WHf2VO8 (C222)

WHf2VO8 was built from WTi2VO8 (C222; itself made from TiO2 by substitution) by replacing Ti by Hf.

PBEsol: plane-wave DFT (VASP), gave the structure
SevenNet-l3i5: machine-learned potential, relaxed for itself

Computing times, on virtual CPUs of a shared server
Method | k-points | One run
PBEsol (VASP) | 7×7×6 | 3.4 min on 6 CPUs
TPSS (VASP) | 7×7×6 | 4.2 min on 8 CPUs
SevenNet-l3i5 | n/a | under 1 s on 1 CPU
One run is the wall time to compute the 12-atom cell from scratch, at fixed geometry with those k-points, plus any analysis of its bands, orbitals and charges, which differs between methods.

PBEsol often misses the gap of magnetic compounds like this one. The density of states is a broadened average over interpolated bands, and can be 20% or more from the value at the Fermi level itself. The spins were started parallel, and another order may lie lower.

Property | Method and value
Formation energy (eV/atom) | PBEsol gives −2.842
Spin moment per atom (μB) | PBEsol gives 0.24
Volume per atom (Å³) | PBEsol gives 12.89, SevenNet-l3i5 gives 13.56
Density of states within 0.4 eV of E_F (states/eV per atom) | PBEsol gives 0.45

It has no band gap in PBEsol, and the states at the Fermi level are mainly V d and W d.

At 0 K, SevenNet-l3i5 finds it unstable, with imaginary vibration at the zone centre (down to 171i cm⁻¹).

data_WHf2VO8
_symmetry_space_group_name_H-M 'C222'
_symmetry_Int_Tables_number 21
_cell_length_a 5.538
_cell_length_b 10.099
_cell_length_c 5.533
_cell_angle_alpha 90
_cell_angle_beta 90
_cell_angle_gamma 90
loop_
_atom_site_label
_atom_site_fract_x
_atom_site_fract_y
_atom_site_fract_z
O1 0.2565 0.038 0.2559
O2 0 0.1999 0
O3 0 0.3013 0.5
Hf1 0.25 0.25 0.2411
V1 0 0 0
W1 0 0.5 0.5